Relaxed structures: Ca3Al2As4

Biaxial strain was applied to Ca3Al2As4 in the (010) plane. Positive strain is tensile. The atoms and the rest of the lattice relaxed, so that the only stress is the imposed one.

Ca3Al2As4 (C2/c), relaxed in HSE06:
{"group": "C2/c", "cell": {"a": 13.004, "b": 10.127, "c": 6.636, "beta": 90.84}, "sites": [["Al", "8f", 0.2039, 0.124, 0.5888], ["As", "8f", 0.1117, 0.3291, 0.4767], ["As", "8f", 0.1546, 0.0878, 0.9379], ["Ca", "4e", 0, 0.0991, 0.25], ["Ca", "8f", 0.1216, 0.3721, 0.9747]]}

Ca3Al2As4 (C2/c), -2.4% biaxial strain in the (010) plane, relaxed in HSE06:
{"group": "C2/c", "cell": {"a": 12.692, "b": 10.246, "c": 6.477, "beta": 90.84}, "sites": [["Al", "8f", 0.2033, 0.1241, 0.5844], ["As", "8f", 0.1101, 0.3294, 0.4785], ["As", "8f", 0.1543, 0.088, 0.9384], ["Ca", "4e", 0, 0.1003, 0.25], ["Ca", "8f", 0.1211, 0.3713, 0.9717]]}

Ca3Al2As4 (C2/c), -2.4% biaxial strain in the (010) plane, relaxed in PBEsol:
{"group": "C2/c", "cell": {"a": 12.59, "b": 10.171, "c": 6.396, "beta": 91.3}, "sites": [["Al", "8f", 0.2034, 0.1247, 0.5836], ["As", "8f", 0.1081, 0.3307, 0.4763], ["As", "8f", 0.1534, 0.0903, 0.941], ["Ca", "4e", 0, 0.0998, 0.25], ["Ca", "8f", 0.1213, 0.3724, 0.9718]]}

Ca3Al2As4 (C2/c), -2.4% biaxial strain in the (010) plane, relaxed in r2SCAN:
{"group": "C2/c", "cell": {"a": 12.671, "b": 10.223, "c": 6.479, "beta": 90.79}, "sites": [["Al", "8f", 0.2032, 0.1242, 0.5851], ["As", "8f", 0.11, 0.3297, 0.4782], ["As", "8f", 0.1542, 0.0882, 0.9386], ["Ca", "4e", 0, 0.1002, 0.25], ["Ca", "8f", 0.1209, 0.3712, 0.9719]]}

Ca3Al2As4 (C2/c), -1.2% biaxial strain in the (010) plane, relaxed in HSE06:
{"group": "C2/c", "cell": {"a": 12.848, "b": 10.185, "c": 6.557, "beta": 90.84}, "sites": [["Al", "8f", 0.2036, 0.124, 0.5868], ["As", "8f", 0.1109, 0.3293, 0.4778], ["As", "8f", 0.1545, 0.0879, 0.9384], ["Ca", "4e", 0, 0.0997, 0.25], ["Ca", "8f", 0.1212, 0.3717, 0.9728]]}

Ca3Al2As4 (C2/c), -1.2% biaxial strain in the (010) plane, relaxed in PBEsol:
{"group": "C2/c", "cell": {"a": 12.745, "b": 10.113, "c": 6.475, "beta": 91.3}, "sites": [["Al", "8f", 0.2038, 0.1248, 0.5865], ["As", "8f", 0.1089, 0.3305, 0.4757], ["As", "8f", 0.1538, 0.0902, 0.9415], ["Ca", "4e", 0, 0.0992, 0.25], ["Ca", "8f", 0.1213, 0.3727, 0.9731]]}

Ca3Al2As4 (C2/c), -1.2% biaxial strain in the (010) plane, relaxed in r2SCAN:
{"group": "C2/c", "cell": {"a": 12.826, "b": 10.163, "c": 6.559, "beta": 90.79}, "sites": [["Al", "8f", 0.2035, 0.1242, 0.5875], ["As", "8f", 0.1107, 0.3296, 0.4773], ["As", "8f", 0.1544, 0.0881, 0.9387], ["Ca", "4e", 0, 0.0996, 0.25], ["Ca", "8f", 0.121, 0.3716, 0.9732]]}

Ca3Al2As4 (C2/c), +1.2% biaxial strain in the (010) plane, relaxed in HSE06:
{"group": "C2/c", "cell": {"a": 13.16, "b": 10.072, "c": 6.716, "beta": 90.84}, "sites": [["Al", "8f", 0.204, 0.124, 0.5902], ["As", "8f", 0.1126, 0.3289, 0.4749], ["As", "8f", 0.1545, 0.0877, 0.9368], ["Ca", "4e", 0, 0.0983, 0.25], ["Ca", "8f", 0.1221, 0.3726, 0.9786]]}

Ca3Al2As4 (C2/c), +1.2% biaxial strain in the (010) plane, relaxed in PBEsol:
{"group": "C2/c", "cell": {"a": 13.054, "b": 10.006, "c": 6.632, "beta": 91.3}, "sites": [["Al", "8f", 0.2044, 0.1247, 0.5906], ["As", "8f", 0.1106, 0.3299, 0.4731], ["As", "8f", 0.154, 0.0897, 0.9404], ["Ca", "4e", 0, 0.0978, 0.25], ["Ca", "8f", 0.122, 0.3733, 0.9783]]}

Ca3Al2As4 (C2/c), +1.2% biaxial strain in the (010) plane, relaxed in r2SCAN:
{"group": "C2/c", "cell": {"a": 13.138, "b": 10.054, "c": 6.718, "beta": 90.79}, "sites": [["Al", "8f", 0.2038, 0.1241, 0.5903], ["As", "8f", 0.1124, 0.3293, 0.4741], ["As", "8f", 0.1543, 0.0879, 0.9368], ["Ca", "4e", 0, 0.0981, 0.25], ["Ca", "8f", 0.1219, 0.3724, 0.9798]]}

Ca3Al2As4 (C2/c), +2.4% biaxial strain in the (010) plane, relaxed in HSE06:
{"group": "C2/c", "cell": {"a": 13.316, "b": 10.015, "c": 6.796, "beta": 90.84}, "sites": [["Al", "8f", 0.2039, 0.1238, 0.5907], ["As", "8f", 0.1136, 0.3287, 0.4712], ["As", "8f", 0.1541, 0.0878, 0.9349], ["Ca", "4e", 0, 0.097, 0.25], ["Ca", "8f", 0.123, 0.3732, 0.9875]]}

Ca3Al2As4 (C2/c), +2.4% biaxial strain in the (010) plane, relaxed in PBEsol:
{"group": "C2/c", "cell": {"a": 13.209, "b": 9.953, "c": 6.711, "beta": 91.3}, "sites": [["Al", "8f", 0.2043, 0.1246, 0.5916], ["As", "8f", 0.1116, 0.3295, 0.4699], ["As", "8f", 0.1538, 0.0897, 0.9389], ["Ca", "4e", 0, 0.0967, 0.25], ["Ca", "8f", 0.1227, 0.3738, 0.9854]]}

Ca3Al2As4 (C2/c), +2.4% biaxial strain in the (010) plane, relaxed in r2SCAN:
{"group": "C2/c", "cell": {"a": 13.294, "b": 9.998, "c": 6.797, "beta": 90.79}, "sites": [["Al", "8f", 0.2036, 0.124, 0.5907], ["As", "8f", 0.1134, 0.329, 0.4699], ["As", "8f", 0.154, 0.0881, 0.9349], ["Ca", "4e", 0, 0.0966, 0.25], ["Ca", "8f", 0.1228, 0.3731, 0.9898]]}

Ca3Al2As4 (C2/c), +2.4% biaxial strain in the (010) plane, other dimensions held, relaxed in HSE06:
{"group": "C2/c", "cell": {"a": 13.316, "b": 10.128, "c": 6.796, "beta": 90.84}, "sites": [["Al", "8f", 0.2036, 0.1236, 0.5899], ["As", "8f", 0.1139, 0.3286, 0.4726], ["As", "8f", 0.1542, 0.0873, 0.9348], ["Ca", "4e", 0, 0.0977, 0.25], ["Ca", "8f", 0.1231, 0.3726, 0.9856]]}

Ca3Al2As4 (C2/c), +2.4% biaxial strain in the (010) plane, other dimensions held, relaxed in PBEsol:
{"group": "C2/c", "cell": {"a": 13.209, "b": 10.058, "c": 6.711, "beta": 91.3}, "sites": [["Al", "8f", 0.204, 0.1244, 0.5906], ["As", "8f", 0.1119, 0.3295, 0.4712], ["As", "8f", 0.1538, 0.0892, 0.9386], ["Ca", "4e", 0, 0.0974, 0.25], ["Ca", "8f", 0.1228, 0.3732, 0.9841]]}

Ca3Al2As4 (C2/c), +2.4% biaxial strain in the (010) plane, other dimensions held, relaxed in r2SCAN:
{"group": "C2/c", "cell": {"a": 13.294, "b": 10.108, "c": 6.797, "beta": 90.79}, "sites": [["Al", "8f", 0.2034, 0.1238, 0.59], ["As", "8f", 0.1137, 0.3289, 0.4714], ["As", "8f", 0.154, 0.0876, 0.9349], ["Ca", "4e", 0, 0.0973, 0.25], ["Ca", "8f", 0.1229, 0.3725, 0.9877]]}
